Tetragonal Lu4SiGe3S4 from first principles

Lu4SiGe3S4 was built from YGeS (P4/nmm) by replacing Y by Lu, then replacing 25% of the Ge by Si in an ordered pattern.

Method
The geometry is from r2SCAN (500 eV cutoff) under symmetry constraints. Values from PBEsol and the machine-learned potential MACE-MPA-0 follow a separate relaxation.

Computing times, on virtual CPUs of a shared Intel Xeon server
Method | k-points | One run
r2SCAN | 6×6×6 | 3.5 min on 1 CPU
PBEsol | 6×6×6 | 1.8 min on 1 CPU
r2SCAN+SOC | 6×6×6 | 2.7 min on 4 CPUs
MACE-MPA-0 | n/a | under 1 s on 1 CPU
One run is the wall time to compute the 12-atom cell from scratch, at fixed geometry with those k-points, plus any analysis of its bands, orbitals and charges, which differs between methods.

The formation energy's elemental references include the S8 molecule. The density of states is a broadened average over interpolated bands, and can be 20% or more from the value at the Fermi level itself.

Properties
Property | Method and value
Formation energy (eV/atom) | r2SCAN gives −1.440, PBEsol gives −1.350, MACE-MPA-0 gives −1.295
Volume per atom (Å³) | r2SCAN gives 19.47, PBEsol gives 18.83, MACE-MPA-0 gives 19.15
Bulk modulus (GPa) | PBEsol gives 94, MACE-MPA-0 gives 99
Density of states within 0.4 eV of E_F (states/eV per atom) | r2SCAN gives 0.26, PBEsol gives 0.31
Shear modulus (GPa) | PBEsol gives 62, MACE-MPA-0 gives 59
Debye temperature from elasticity (K) | PBEsol gives 346, MACE-MPA-0 gives 342

It has no band gap in r2SCAN, and the states at the Fermi level are mainly Lu d and Ge p.

Stability
At 0 K, r2SCAN finds no imaginary vibration at the zone centre.

Structure
{"space_group": "I-42m (No. 121)", "abc_angstrom": [5.208, 5.208, 17.223], "angles": [90, 90, 90], "sites": [["S", "8i", 0.2507, 0.2507, 0.189], ["Si", "2a", 0, 0, 0], ["Ge", "2b", 0, 0, 0.5], ["Ge", "4c", 0, 0.5, 0], ["Lu", "8i", 0.2512, 0.2512, 0.353]]}